GePdNi2Si4 (Pm)

GePdNi2Si4 was modelled from PtPdNi2Si4 (Pm; itself made from NiSi by substitution) by replacing Pt by Ge.

How was it computed?
We optimised the atoms and lattice with plane-wave PBE in GPAW, keeping the symmetry. For comparison we relaxed it with the machine-learned potential PET-OMat-S.

Computing times, on virtual CPUs of a shared server
Method | k-points | One run
PBE (GPAW) | 7×11×7 | 1.8 min on 8 CPUs
r2SCAN+rVV10 (VASP) | 7×11×7 | not given
PET-OMat-S | n/a | under 1 s on 1 CPU
One run is the wall time to compute the 8-atom cell from scratch, at fixed geometry with those k-points, plus any analysis of its bands, orbitals and charges, which differs between methods.

An atom moved by 1.0 Å as the cell relaxed, so its bonds may not be those that it was built with. The cell's proportions changed by 29% as it relaxed. The density of states is a broadened average over interpolated bands, and can be 20% or more from the value at the Fermi level itself. The properties listed below are for a state with no moment on Ni.

Where are the atoms?
data_GePdNi2Si4
_symmetry_space_group_name_H-M 'Pm'
_symmetry_Int_Tables_number 6
_cell_length_a 5.27
_cell_length_b 3.582
_cell_length_c 6.563
_cell_angle_alpha 90
_cell_angle_beta 102.27
_cell_angle_gamma 90
loop_
_atom_site_label
_atom_site_fract_x
_atom_site_fract_y
_atom_site_fract_z
Si1 0.7615 0.5 0.5795
Si2 0.3059 0 0.3961
Si3 0.1683 0.5 0.9278
Si4 0.6672 0 0.1282
Ni1 0.4664 0.5 0.2419
Ni2 0.0811 0 0.6814
Pd1 0.9793 0.5 0.285
Ge1 0.5703 0 0.7602

What is known of its stability?
At 0 K, PET-OMat-S finds a vibration that is very soft or unstable.

What does the calculation predict?
Property | Method and value
Formation energy (eV/atom) | PBE gives −0.173, PET-OMat-S gives −0.179
Volume per atom (Å³) | PBE gives 15.13, PET-OMat-S gives 15.01
Bulk modulus (GPa) | PET-OMat-S gives 127
Density of states at E_F (states/eV per atom) | PBE gives 0.37

It has no band gap in PBE.